Relaxed structures: CuNiSe2

Biaxial strain was applied to CuNiSe2 in the (0001) plane. Positive strain is tensile. The atoms and the rest of the lattice relaxed, so that the only stress is the imposed one.

CuNiSe2 (P3m1), -2% biaxial strain in the (0001) plane, relaxed in r2SCAN (VASP):
{"group": "P3m1", "cell": {"a": 3.73, "c": 17.823}, "sites": [["Cu", "1a", 0, 0, 0.1068], ["Cu", "1b", "1/3", "2/3", 0.296], ["Cu", "1b", "1/3", "2/3", 0.6074], ["Ni", "1a", 0, 0, 0.3744], ["Ni", "1a", 0, 0, 0.7942], ["Ni", "1b", "1/3", "2/3", 0.8744], ["Se", "1a", 0, 0, 0.2405], ["Se", "1b", "1/3", "2/3", 0.7418], ["Se", "1c", "2/3", "1/3", 0.0619], ["Se", "1c", "2/3", "1/3", 0.4214], ["Se", "1c", "2/3", "1/3", 0.5625], ["Se", "1c", "2/3", "1/3", 0.9186]]}

CuNiSe2 (P3m1), -2% biaxial strain in the (0001) plane, relaxed in PBEsol (VASP):
{"group": "P3m1", "cell": {"a": 3.7, "c": 17.786}, "sites": [["Cu", "1a", 0, 0, 0.1073], ["Cu", "1b", "1/3", "2/3", 0.2971], ["Cu", "1b", "1/3", "2/3", 0.6082], ["Ni", "1a", 0, 0, 0.3741], ["Ni", "1a", 0, 0, 0.7951], ["Ni", "1b", "1/3", "2/3", 0.874], ["Se", "1a", 0, 0, 0.24], ["Se", "1b", "1/3", "2/3", 0.7416], ["Se", "1c", "2/3", "1/3", 0.0617], ["Se", "1c", "2/3", "1/3", 0.4205], ["Se", "1c", "2/3", "1/3", 0.5627], ["Se", "1c", "2/3", "1/3", 0.9176]]}

CuNiSe2 (P3m1), -1% biaxial strain in the (0001) plane, relaxed in r2SCAN (VASP):
{"group": "P3m1", "cell": {"a": 3.768, "c": 17.67}, "sites": [["Cu", "1a", 0, 0, 0.1056], ["Cu", "1b", "1/3", "2/3", 0.2956], ["Cu", "1b", "1/3", "2/3", 0.6061], ["Ni", "1a", 0, 0, 0.3748], ["Ni", "1a", 0, 0, 0.7939], ["Ni", "1b", "1/3", "2/3", 0.875], ["Se", "1a", 0, 0, 0.2409], ["Se", "1b", "1/3", "2/3", 0.7422], ["Se", "1c", "2/3", "1/3", 0.0625], ["Se", "1c", "2/3", "1/3", 0.4214], ["Se", "1c", "2/3", "1/3", 0.5632], ["Se", "1c", "2/3", "1/3", 0.9189]]}

CuNiSe2 (P3m1), -1% biaxial strain in the (0001) plane, relaxed in PBEsol (VASP):
{"group": "P3m1", "cell": {"a": 3.738, "c": 17.618}, "sites": [["Cu", "1a", 0, 0, 0.1059], ["Cu", "1b", "1/3", "2/3", 0.2968], ["Cu", "1b", "1/3", "2/3", 0.6067], ["Ni", "1a", 0, 0, 0.3745], ["Ni", "1a", 0, 0, 0.795], ["Ni", "1b", "1/3", "2/3", 0.8747], ["Se", "1a", 0, 0, 0.2403], ["Se", "1b", "1/3", "2/3", 0.7419], ["Se", "1c", "2/3", "1/3", 0.0625], ["Se", "1c", "2/3", "1/3", 0.4204], ["Se", "1c", "2/3", "1/3", 0.5635], ["Se", "1c", "2/3", "1/3", 0.9177]]}

CuNiSe2 (P3m1), +1% biaxial strain in the (0001) plane, relaxed in r2SCAN (VASP):
{"group": "P3m1", "cell": {"a": 3.845, "c": 17.407}, "sites": [["Cu", "1a", 0, 0, 0.1031], ["Cu", "1b", "1/3", "2/3", 0.2944], ["Cu", "1b", "1/3", "2/3", 0.6037], ["Ni", "1a", 0, 0, 0.3757], ["Ni", "1a", 0, 0, 0.7933], ["Ni", "1b", "1/3", "2/3", 0.8761], ["Se", "1a", 0, 0, 0.2416], ["Se", "1b", "1/3", "2/3", 0.7429], ["Se", "1c", "2/3", "1/3", 0.0638], ["Se", "1c", "2/3", "1/3", 0.4216], ["Se", "1c", "2/3", "1/3", 0.5644], ["Se", "1c", "2/3", "1/3", 0.9193]]}

CuNiSe2 (P3m1), +1% biaxial strain in the (0001) plane, relaxed in PBEsol (VASP):
{"group": "P3m1", "cell": {"a": 3.814, "c": 17.324}, "sites": [["Cu", "1a", 0, 0, 0.1035], ["Cu", "1b", "1/3", "2/3", 0.2962], ["Cu", "1b", "1/3", "2/3", 0.604], ["Ni", "1a", 0, 0, 0.3754], ["Ni", "1a", 0, 0, 0.7946], ["Ni", "1b", "1/3", "2/3", 0.8757], ["Se", "1a", 0, 0, 0.241], ["Se", "1b", "1/3", "2/3", 0.7424], ["Se", "1c", "2/3", "1/3", 0.0641], ["Se", "1c", "2/3", "1/3", 0.4203], ["Se", "1c", "2/3", "1/3", 0.565], ["Se", "1c", "2/3", "1/3", 0.9177]]}

CuNiSe2 (P3m1), +2% biaxial strain in the (0001) plane, relaxed in r2SCAN (VASP):
{"group": "P3m1", "cell": {"a": 3.883, "c": 17.306}, "sites": [["Cu", "1a", 0, 0, 0.1023], ["Cu", "1b", "1/3", "2/3", 0.2938], ["Cu", "1b", "1/3", "2/3", 0.6027], ["Ni", "1a", 0, 0, 0.3761], ["Ni", "1a", 0, 0, 0.7931], ["Ni", "1b", "1/3", "2/3", 0.8765], ["Se", "1a", 0, 0, 0.2419], ["Se", "1b", "1/3", "2/3", 0.7432], ["Se", "1c", "2/3", "1/3", 0.0644], ["Se", "1c", "2/3", "1/3", 0.4216], ["Se", "1c", "2/3", "1/3", 0.565], ["Se", "1c", "2/3", "1/3", 0.9193]]}

CuNiSe2 (P3m1), +2% biaxial strain in the (0001) plane, relaxed in PBEsol (VASP):
{"group": "P3m1", "cell": {"a": 3.851, "c": 17.201}, "sites": [["Cu", "1a", 0, 0, 0.1024], ["Cu", "1b", "1/3", "2/3", 0.2958], ["Cu", "1b", "1/3", "2/3", 0.6029], ["Ni", "1a", 0, 0, 0.3758], ["Ni", "1a", 0, 0, 0.7945], ["Ni", "1b", "1/3", "2/3", 0.8762], ["Se", "1a", 0, 0, 0.2413], ["Se", "1b", "1/3", "2/3", 0.7426], ["Se", "1c", "2/3", "1/3", 0.0647], ["Se", "1c", "2/3", "1/3", 0.4202], ["Se", "1c", "2/3", "1/3", 0.5657], ["Se", "1c", "2/3", "1/3", 0.9176]]}

CuNiSe2 (P3m1), +2% biaxial strain in the (0001) plane, other dimensions held, relaxed in r2SCAN (VASP):
{"group": "P3m1", "cell": {"a": 3.883, "c": 17.522}, "sites": [["Cu", "1a", 0, 0, 0.1029], ["Cu", "1b", "1/3", "2/3", 0.2941], ["Cu", "1b", "1/3", "2/3", 0.603], ["Ni", "1a", 0, 0, 0.3757], ["Ni", "1a", 0, 0, 0.7929], ["Ni", "1b", "1/3", "2/3", 0.8759], ["Se", "1a", 0, 0, 0.2425], ["Se", "1b", "1/3", "2/3", 0.7435], ["Se", "1c", "2/3", "1/3", 0.0641], ["Se", "1c", "2/3", "1/3", 0.4216], ["Se", "1c", "2/3", "1/3", 0.5647], ["Se", "1c", "2/3", "1/3", 0.9191]]}

CuNiSe2 (P3m1), +2% biaxial strain in the (0001) plane, other dimensions held, relaxed in PBEsol (VASP):
{"group": "P3m1", "cell": {"a": 3.851, "c": 17.46}, "sites": [["Cu", "1a", 0, 0, 0.1033], ["Cu", "1b", "1/3", "2/3", 0.2959], ["Cu", "1b", "1/3", "2/3", 0.6036], ["Ni", "1a", 0, 0, 0.3753], ["Ni", "1a", 0, 0, 0.7945], ["Ni", "1b", "1/3", "2/3", 0.8756], ["Se", "1a", 0, 0, 0.2418], ["Se", "1b", "1/3", "2/3", 0.7431], ["Se", "1c", "2/3", "1/3", 0.0644], ["Se", "1c", "2/3", "1/3", 0.42], ["Se", "1c", "2/3", "1/3", 0.5653], ["Se", "1c", "2/3", "1/3", 0.9172]]}
